Crystal record: Pb3ZnSTe3 (Amm2)

The starting structure is that of PbTe (Fm-3m), with 1/4 of the Pb replaced by Zn and 1/4 of the Te replaced by S in one ordered arrangement.

Structure relaxed by r2SCAN in our DFT code. Relaxed separately: the hybrid HSE06 (VASP).

Computing times, on virtual CPUs of a shared AMD EPYC server
Method | k-points | One run
r2SCAN (our DFT code) | 6×4×4 | 77 s on 1 CPU
GLLB-SC (GPAW) | 6×4×4 | not given
TASK (VASP) | 6×4×4 | not given
PBEsol0 (VASP) | 4×2×2 | not given
HSE06 (VASP) | 4×2×2 | not given
One run is the wall time to compute the 8-atom cell from scratch, at fixed geometry with those k-points, plus any analysis of its bands, orbitals and charges, which differs between methods. Semilocal runs correct the energies, forces and stresses of HSE06 (VASP) for a coarse k-mesh, and a single run's time leaves them out.

Spin-orbit coupling is left out of the properties listed below, though the crystal holds Pb and Te. The formation energy's elemental references include the S8 molecule. For the thermal conductivity, force constants were fitted to randomly displaced supercells, with k-meshes of their own, for the phonons' Boltzmann equation with three-phonon, four-phonon and isotope scattering. The crystal is perfect, ordered and at its 0 K volume, and conduction and scattering by electrons are left out. With r2SCAN or PBEsol, half of about 90 measured crystals came within a fifth and nine in ten within a factor of 2, not counting the softest and most anharmonic, for which no value is given. Heat that tunnels between modes is added, by Wigner's formula. Where vibrations are sensitive to thermal motion, as here, PBEsol has typically come out a sixth too low. A random alloy can conduct several times less than an ordered one, and tens of times less if its masses differ widely. A learned potential lacks long-range dipole forces, and is typically 10 to 25% from DFT. The HSE06 k-mesh is coarse, which can put its gap about 0.05 eV off.

Property | Method and value
Band gap (eV) | r2SCAN gives 1.02, HSE06 gives 1.18
Formation energy (eV/atom) | r2SCAN gives −0.494, HSE06 gives −0.453
Volume per atom (Å³) | r2SCAN gives 32.52, HSE06 gives 32.37
Mean lattice thermal conductivity at 300 K (W/(m K)) | r2SCAN gives 0.622

In r2SCAN the valence edge is mainly Te p and Pb s; the conduction edge is mainly Pb p. With a new fit of force constants to other supercells, with denser k-meshes, and a denser mesh of phonons, r2SCAN gives a mean lattice thermal conductivity at 300 K of 0.678 W/(m K). The hybrid PBEsol0 in the program VASP disagrees on the band gap, giving 1.72 eV. Local-orbital PBEsol in the program CP2K disagrees on the band gap, giving 0.48 eV.

At 0 K, r2SCAN finds no imaginary vibration at the zone centre.

Orthorhombic, Amm2 (No. 38), with a = 4.433 Å, b = 11.869 Å, c = 9.891 Å
S 2b (1/2, 0, 0.430)
Zn 2a (0, 0, 0.839)
Te 4d (0, 0.2890, 0.230), 2b (1/2, 0, 0.992)
Pb 4e (1/2, 0.2734, 0.010), 2a (0, 0, 0.259)